Relaxed structures: PdNiSi2

Films of PdNiSi2 with (100) faces were cut to different thicknesses. Each has the bulk's composition, and bare surfaces. Indices refer to the conventional cell of the ordered crystal (P21). The in-plane lattice was held at the bulk's, and all atoms relaxed.

PdNiSi2 (P21), relaxed in PBE (VASP):
{"group": "P2_1", "cell": {"a": 4.531, "b": 4.921, "c": 4.698, "beta": 92.37}, "sites": [["Ni", "2a", 0.375, 0.8376, 0.6801], ["Pd", "2a", 0.1113, 0.6432, 0.1673], ["Si", "2a", 0.1302, 0.1559, 0.3491], ["Si", "2a", 0.4064, 0.3633, 0.8143]]}

The (100) surface of PdNiSi2 (P21), 4.5 Å film, relaxed in PBE (VASP):
8
Lattice="4.9192 0 0 0 4.6992 0 0 0 16.5207" pbc="T T F"
Pd 1.989 2.92 6.942
Si 2.941 0.613 7.009
Si 4.453 3.034 7.276
Ni 0.455 0.583 7.388
Ni 2.915 4.305 9.133
Si 1.993 1.854 9.245
Si 0.482 4.276 9.512
Pd 4.448 1.968 9.578

The (100) surface of PdNiSi2 (P21), 9.1 Å film, relaxed in PBE (VASP):
16
Lattice="4.9192 0 0 0 4.6992 0 0 0 21.047" pbc="T T F"
Si 4.318 3.497 6.466
Pd 1.94 4.125 6.728
Si 2.933 1.603 7.148
Ni 0.617 1.813 7.836
Si 0.569 4.169 8.62
Ni 3.396 3.104 8.884
Si 1.717 1.829 9.915
Pd 4.187 0.866 10.202
Pd 1.728 4.211 10.845
Si 4.176 3.248 11.132
Ni 0.936 1.974 12.163
Si 3.029 0.908 12.427
Ni 3.077 3.264 13.211
Si 0.473 3.475 13.899
Pd 4.4 0.953 14.319
Si 1.858 1.58 14.581

The (100) surface of PdNiSi2 (P21), 13.6 Å film, relaxed in PBE (VASP):
24
Lattice="4.9192 0 0 0 4.6992 0 0 0 25.5732" pbc="T T F"
Si 4.305 3.519 6.486
Pd 1.926 4.137 6.721
Si 2.909 1.632 7.124
Ni 0.599 1.826 7.806
Si 0.59 4.159 8.631
Ni 3.356 3.161 8.892
Si 1.7 1.834 9.868
Pd 4.19 0.902 10.142
Pd 1.746 4.221 10.96
Si 4.16 3.242 11.072
Ni 0.869 1.88 12.271
Si 3.165 1.091 12.405
Si 0.706 4.175 13.168
Ni 3.328 3.387 13.303
Si 1.7 2.024 14.501
Pd 4.205 1.046 14.613
Pd 1.731 4.365 15.431
Si 4.16 3.433 15.705
Ni 0.896 2.106 16.682
Si 3.05 1.108 16.942
Ni 3.059 3.44 17.767
Si 0.449 3.635 18.45
Pd 4.386 1.13 18.852
Si 1.845 1.748 19.088
